TiMoSi (Pnma)

The starting structure is a calculated one from the Alexandria database (agm002188406).

Structure relaxed by r2SCAN in our DFT code. Also run on that structure: the hybrid HSE06 (our DFT code). Relaxed separately: PBEsol (our DFT code) and the machine-learned potential PET-OMAD-S.

Computing times, on virtual CPUs of a shared AMD EPYC server
Method | k-points | One run
r2SCAN (our DFT code) | 5×10×4 | 83 s on 1 CPU
r2SCAN (VASP) | 5×10×4 | not given
PBEsol (our DFT code) | 5×10×4 | 59 s on 1 CPU
r2SCAN+D3(BJ)-ATM (our DFT code) | 5×10×4 | 2.1 min on 1 CPU
HSE06 (our DFT code) | 5×10×4 | 49 s on 8 CPUs
HISS (our DFT code) | 5×10×4 | 59 s on 8 CPUs
PET-OMAD-S | n/a | under 1 s on 1 CPU
PBEsol+DMFT (w2dynamics) | 10×6×4 | not given
One run is the wall time to compute the 12-atom cell from scratch, at fixed geometry with those k-points, plus any analysis of its bands, orbitals and charges, which differs between methods. DMFT's k-points and times are for primitive cells, which can have fewer atoms, and one run covers its bands and all the iterations of its loop.

HSE06 tends to make a metal's bands too wide and its moments too large, so a GGA is often nearer to measurement. The density of states is a broadened average over interpolated bands, and can be 20% or more from the value at the Fermi level itself.

The crystal is orthorhombic (Pnma). Its primitive cell in POSCAR format:
TiMoSi
1.0
6.7293 0 0
0 3.3489 0
0 0 8.0557
Si Ti Mo
4 4 4
Direct
0.7486 0.25 0.3616
0.2514 0.75 0.6384
0.7514 0.75 0.8616
0.2486 0.25 0.1384
0.5477 0.25 0.6679
0.4523 0.75 0.3321
0.9523 0.75 0.1679
0.0477 0.25 0.8321
0.6353 0.25 0.0646
0.3647 0.75 0.9354
0.8647 0.75 0.5646
0.1353 0.25 0.4354

Property | r2SCAN | HSE06 | PBEsol | PET-OMAD-S
Formation energy (eV/atom) | −0.661 | n/a | −0.676 | −0.672
Volume per atom (Å³) | 15.13 | n/a | 14.87 | 14.88
Bulk modulus (GPa) | n/a | n/a | 198 | 180
Density of states within 0.4 eV of E_F (states/eV per atom) | 0.48 | 0.37 | 0.53 | n/a
Shear modulus (GPa) | n/a | n/a | 106 | 106
Debye temperature from elasticity (K) | n/a | n/a | 547 | 548
Highest phonon at Γ (cm⁻¹) | n/a | n/a | 464 | 454

It has no band gap in r2SCAN, and the states at the Fermi level are mainly Ti d and Mo d. It has none in HSE06 or HISS either. Dynamical mean-field theory (PBEsol+DMFT in w2dynamics; U = 3.2 eV and J = 0.53 eV on Mo d; U = 3.7 eV and J = 0.57 eV on Ti d) describes the paramagnet at 600 K. Such results depend on U and J. The paramagnet is a Fermi liquid. It has a mass enhancement of 1.1 and no large unscreened d moment.

At 0 K, PBEsol finds no imaginary vibration at the zone centre.